Relaxed structures: Pt3Ga

In Pt3Ga, every Ga atom was replaced by Zn or Cd. Each began in the structure of Pt3Ga, and the atoms and the lattice relaxed within its symmetry.

Pt3Ga (I4/mcm), relaxed in PBE:
{"group": "I4/mcm", "cell": {"a": 5.543, "c": 7.995}, "sites": [["Ga", "4b", 0, 0.5, 0.25], ["Pt", "4a", 0, 0, 0.25], ["Pt", "8h", 0.2085, 0.2915, 0]]}
